Relaxed structures: GaAl5Sb6

The amount of Te in GaAl5Sb6 was varied, by putting it in place of one Sb atom (site 2 of 6) in cells of 36, 24 and 12 atoms. In each cell the atoms and the lattice relaxed.

Te substituting for Sb (site 2 of 6) in GaAl5Sb6 (Cm), 5.56% Te, relaxed in PBEsol (VASP):
36
Lattice="-2.0166 -4.3364 8.5197 9.5394 -6.5559 -0.0357 9.5013 6.5006 -0.0204" pbc="T T T"
Sb 4.525 -2.177 1.034
Sb 14.012 -0.041 1.028
Sb 4.506 2.151 1.044
Al 6.015 -4.369 1.404
Al 15.528 -2.209 1.381
Al 6.035 -0.009 1.415
Te 10.534 -6.566 2.439
Sb 10.491 -2.211 2.449
Sb 10.491 2.139 2.46
Al 12.073 -4.327 2.791
Al 2.558 -2.236 2.821
Al 12.017 -0.037 2.804
Sb 7.003 -4.335 3.877
Sb 16.526 -2.247 3.852
Sb 7.02 -0.016 3.892
Ga 8.519 -2.183 4.245
Ga 8.506 2.157 4.243
Ga 8.428 -6.533 4.312
Sb 13.019 -4.401 5.284
Sb 3.5 -2.163 5.316
Sb 13.017 -0.041 5.282
Al 5.006 -4.356 5.647
Al 14.531 -2.217 5.624
Al 5.026 0.003 5.661
Sb 9.517 -6.548 6.732
Sb 0.005 -4.352 6.73
Sb 9.497 -2.198 6.714
Al 11.011 -4.364 7.063
Al 1.486 -2.165 7.085
Al 11.009 -0.031 7.053
Sb 6.004 -8.717 8.144
Sb 5.995 -4.36 8.132
Sb 5.985 -0.023 8.165
Al 7.481 2.164 8.425
Al 7.503 -6.534 8.48
Al 7.509 -2.193 8.489

Te substituting for Sb (site 2 of 6) in GaAl5Sb6 (Cm), 8.33% Te, relaxed in PBEsol (VASP):
24
Lattice="-0.0097 8.7895 -0.006 2.0173 0.0036 -8.5318 -9.4497 -2.1868 0.0322" pbc="T T T"
Sb -2.957 0.002 -7.458
Sb -2.961 4.408 -7.464
Al -1.486 2.206 -7.088
Al -1.477 6.601 -7.095
Sb -6.485 2.204 -6.021
Te -6.454 6.6 -6.026
Al -4.932 0.069 -5.673
Al -4.928 4.341 -5.668
Sb -0.479 2.226 -4.623
Sb -0.47 6.575 -4.626
Ga 0.998 4.398 -4.253
Ga 0.921 0.013 -4.178
Sb -3.962 -0.007 -3.189
Sb -3.966 4.411 -3.179
Al -2.478 2.198 -2.854
Al -2.459 6.602 -2.845
Sb -7.462 2.201 -1.759
Sb -7.432 6.604 -1.735
Al -5.963 0.024 -1.41
Al -5.977 4.39 -1.413
Sb -1.508 2.198 -0.347
Sb -1.493 6.588 -0.343
Al -0.013 0.007 -0.065
Al -0.006 4.387 -0.018

Te substituting for Sb (site 2 of 6) in GaAl5Sb6 (Cm), 16.7% Te, relaxed in PBEsol (VASP):
12
Lattice="0 4.4399 0 -2.0639 0 8.6282 9.2925 -2.22 -0.1213" pbc="T T T"
Sb 4.411 2.22 1.023
Al 5.861 0 1.396
Te 0.911 0 2.461
Al 2.419 2.22 2.791
Sb 6.831 0 3.875
Ga 8.217 2.22 4.317
Sb 3.34 2.22 5.302
Al 4.822 0 5.632
Sb -0.04 0 6.866
Al 1.402 2.22 7.154
Sb 5.738 0 8.165
Al 7.205 2.22 8.407
